Relaxed structures: GaP

In GaP, a fraction x of the P atoms was replaced by N. Every composition used one cell of 12 atoms with 6 of these sites, and the atoms and the lattice relaxed.

Ga6P5N (P31m), relaxed in PBE:
{"group": "P31m", "cell": {"a": 6.526, "c": 6.194}, "sites": [["Ga", "1a", 0, 0, 0.5521], ["Ga", "2b", "1/3", "2/3", 0.4905], ["Ga", "3c", 0, 0.7075, 0.9883], ["N", "1a", 0, 0, 0.8773], ["P", "2b", "1/3", "2/3", 0.8733], ["P", "3c", 0, 0.681, 0.374]]}

Ga3PN2 (Cmc21), relaxed in PBE:
{"group": "Cmc2_1", "cell": {"a": 10.333, "b": 5.933, "c": 5.595}, "sites": [["Ga", "4a", 0, 0.2834, 0.0415], ["Ga", "8b", 0.1874, 0.1511, 0.4817], ["N", "8b", 0.1742, 0.1562, 0.1236], ["P", "4a", 0, 0.3274, 0.6261]]}

Ga6PN5 (P31m), relaxed in PBE:
{"group": "P31m", "cell": {"a": 5.768, "c": 5.425}, "sites": [["Ga", "1a", 0, 0, 0.946], ["Ga", "2b", "1/3", "2/3", 0.0074], ["Ga", "3c", 0, 0.3751, 0.5105], ["N", "2b", "1/3", "2/3", 0.3761], ["N", "3c", 0, 0.348, 0.8755], ["P", "1a", 0, 0, 0.3729]]}
